Relaxed structures: Cd2Sb2O7

In Cd2Sb2O7, every Sb atom was replaced by As or Bi. Each began in the structure of Cd2Sb2O7, and the atoms and the lattice relaxed within its symmetry.

Cd2As2O7 (Fd-3m), held on the lattice of Cd2Sb2O7, relaxed in PBEsol (VASP):
{"group": "Fd-3m", "origin": 2, "cell": {"a": 10.326}, "sites": [["As", "16d", 0, 0, 0.5], ["Cd", "16c", 0, 0, 0], ["O", "8a", 0.125, 0.125, 0.125], ["O", "48f", 0.0696, 0.375, 0.875]]}
